Relaxed structures: Cs2HfClBr5

In Cs2HfClBr5, every Hf atom was replaced by Ti, Zr or Sn. Each began in the structure of Cs2HfClBr5, and the atoms and the lattice relaxed within its symmetry.

Cs2HfClBr5 (I4mm), relaxed in rev-vdW-DF2 (VASP):
{"group": "I4mm", "cell": {"a": 7.585, "c": 10.715}, "sites": [["Br", "2a", 0, 0, 0.5066], ["Br", "8c", 0.2443, 0.2443, 0.7493], ["Cl", "2a", 0, 0, 0.9795], ["Cs", "4b", 0, 0.5, 0.4996], ["Hf", "2a", 0, 0, 0.7516]]}

Cs2HfClBr5 (I4mm), relaxed in r2SCAN+rVV10 (VASP):
{"group": "I4mm", "cell": {"a": 7.574, "c": 10.698}, "sites": [["Br", "2a", 0, 0, 0.5071], ["Br", "8c", 0.2437, 0.2437, 0.7494], ["Cl", "2a", 0, 0, 0.9789], ["Cs", "4b", 0, 0.5, 0.4995], ["Hf", "2a", 0, 0, 0.7516]]}

Cs2HfClBr5 (I4mm), relaxed in OFR2 (VASP):
{"group": "I4mm", "cell": {"a": 7.553, "c": 10.654}, "sites": [["Br", "2a", 0, 0, 0.5072], ["Br", "8c", 0.2433, 0.2433, 0.7494], ["Cl", "2a", 0, 0, 0.9788], ["Cs", "4b", 0, 0.5, 0.4996], ["Hf", "2a", 0, 0, 0.7516]]}

Cs2HfClBr5 (I4mm), relaxed in TPSSh (VASP):
{"group": "I4mm", "cell": {"a": 7.933, "c": 11.174}, "sites": [["Br", "2a", 0, 0, 0.5162], ["Br", "8c", 0.2335, 0.2335, 0.7496], ["Cl", "2a", 0, 0, 0.9688], ["Cs", "4b", 0, 0.5, 0.4998], ["Hf", "2a", 0, 0, 0.7512]]}

Cs2TiClBr5 (I4mm), relaxed in OFR2 (VASP):
{"group": "I4mm", "cell": {"a": 7.439, "c": 10.527}, "sites": [["Br", "2a", 0, 0, 0.5131], ["Br", "8c", 0.2385, 0.2385, 0.7494], ["Cl", "2a", 0, 0, 0.9728], ["Cs", "4b", 0, 0.5, 0.4993], ["Ti", "2a", 0, 0, 0.7521]]}

Cs2TiClBr5 (I4mm), relaxed in TPSSh (VASP):
{"group": "I4mm", "cell": {"a": 7.802, "c": 11.016}, "sites": [["Br", "2a", 0, 0, 0.522], ["Br", "8c", 0.2289, 0.2289, 0.7495], ["Cl", "2a", 0, 0, 0.9632], ["Cs", "4b", 0, 0.5, 0.4996], ["Ti", "2a", 0, 0, 0.7517]]}

Cs2TiClBr5 (I4mm), relaxed in HSE06 (VASP):
{"group": "I4mm", "cell": {"a": 7.702, "c": 10.901}, "sites": [["Br", "2a", 0, 0, 0.5207], ["Br", "8c", 0.2308, 0.2308, 0.7496], ["Cl", "2a", 0, 0, 0.9645], ["Cs", "4b", 0, 0.5, 0.4994], ["Ti", "2a", 0, 0, 0.7519]]}

Cs2ZrClBr5 (I4mm), relaxed in OFR2 (VASP):
{"group": "I4mm", "cell": {"a": 7.572, "c": 10.675}, "sites": [["Br", "2a", 0, 0, 0.5056], ["Br", "8c", 0.2449, 0.2449, 0.7493], ["Cl", "2a", 0, 0, 0.9809], ["Cs", "4b", 0, 0.5, 0.4995], ["Zr", "2a", 0, 0, 0.7517]]}

Cs2ZrClBr5 (I4mm), relaxed in TPSSh (VASP):
{"group": "I4mm", "cell": {"a": 7.959, "c": 11.206}, "sites": [["Br", "2a", 0, 0, 0.5149], ["Br", "8c", 0.2348, 0.2348, 0.7495], ["Cl", "2a", 0, 0, 0.9704], ["Cs", "4b", 0, 0.5, 0.4999], ["Zr", "2a", 0, 0, 0.7512]]}

Cs2SnClBr5 (I4mm), relaxed in rev-vdW-DF2 (VASP):
{"group": "I4mm", "cell": {"a": 7.588, "c": 10.793}, "sites": [["Br", "2a", 0, 0, 0.5046], ["Br", "8c", 0.2462, 0.2462, 0.7498], ["Cl", "2a", 0, 0, 0.9808], ["Cs", "4b", 0, 0.5, 0.4997], ["Sn", "2a", 0, 0, 0.7502]]}

Cs2SnClBr5 (I4mm), relaxed in r2SCAN+rVV10 (VASP):
{"group": "I4mm", "cell": {"a": 7.566, "c": 10.75}, "sites": [["Br", "2a", 0, 0, 0.5061], ["Br", "8c", 0.2446, 0.2446, 0.7499], ["Cl", "2a", 0, 0, 0.9793], ["Cs", "4b", 0, 0.5, 0.4994], ["Sn", "2a", 0, 0, 0.7503]]}

Cs2SnClBr5 (I4mm), relaxed in OFR2 (VASP):
{"group": "I4mm", "cell": {"a": 7.559, "c": 10.707}, "sites": [["Br", "2a", 0, 0, 0.5056], ["Br", "8c", 0.2445, 0.2445, 0.7499], ["Cl", "2a", 0, 0, 0.9798], ["Cs", "4b", 0, 0.5, 0.4994], ["Sn", "2a", 0, 0, 0.7503]]}

Cs2SnClBr5 (I4mm), relaxed in TPSSh (VASP):
{"group": "I4mm", "cell": {"a": 7.926, "c": 11.228}, "sites": [["Br", "2a", 0, 0, 0.5154], ["Br", "8c", 0.2346, 0.2346, 0.7501], ["Cl", "2a", 0, 0, 0.9698], ["Cs", "4b", 0, 0.5, 0.4993], ["Sn", "2a", 0, 0, 0.7502]]}

Cs2TiClBr5 (I4mm), held on the lattice of Cs2HfClBr5, relaxed in r2SCAN (VASP):
{"group": "I4mm", "cell": {"a": 7.704, "c": 10.882}, "sites": [["Br", "2a", 0, 0, 0.5188], ["Br", "8c", 0.2323, 0.2323, 0.7497], ["Cl", "2a", 0, 0, 0.9664], ["Cs", "4b", 0, 0.5, 0.4993], ["Ti", "2a", 0, 0, 0.7518]]}

Cs2TiClBr5 (I4mm), held on the lattice of Cs2HfClBr5, relaxed in PBEsol (GPAW):
{"group": "I4mm", "cell": {"a": 7.591, "c": 10.726}, "sites": [["Br", "2a", 0, 0, 0.5169], ["Br", "8c", 0.2343, 0.2343, 0.7496], ["Cl", "2a", 0, 0, 0.9683], ["Cs", "4b", 0, 0.5, 0.4994], ["Ti", "2a", 0, 0, 0.7519]]}

Cs2TiClBr5 (I4mm), held on the lattice of Cs2HfClBr5, relaxed in OFR2 (VASP):
{"group": "I4mm", "cell": {"a": 7.552, "c": 10.654}, "sites": [["Br", "2a", 0, 0, 0.5155], ["Br", "8c", 0.2354, 0.2354, 0.7495], ["Cl", "2a", 0, 0, 0.9701], ["Cs", "4b", 0, 0.5, 0.4993], ["Ti", "2a", 0, 0, 0.7521]]}

Cs2TiClBr5 (I4mm), held on the lattice of Cs2HfClBr5, relaxed in TPSSh (VASP):
{"group": "I4mm", "cell": {"a": 7.941, "c": 11.178}, "sites": [["Br", "2a", 0, 0, 0.5251], ["Br", "8c", 0.2252, 0.2252, 0.7496], ["Cl", "2a", 0, 0, 0.9601], ["Cs", "4b", 0, 0.5, 0.4995], ["Ti", "2a", 0, 0, 0.7517]]}

Cs2TiClBr5 (I4mm), held on the lattice of Cs2HfClBr5, relaxed in HSE06 (VASP):
{"group": "I4mm", "cell": {"a": 7.825, "c": 11.042}, "sites": [["Br", "2a", 0, 0, 0.5235], ["Br", "8c", 0.2275, 0.2275, 0.7497], ["Cl", "2a", 0, 0, 0.9617], ["Cs", "4b", 0, 0.5, 0.4993], ["Ti", "2a", 0, 0, 0.7519]]}
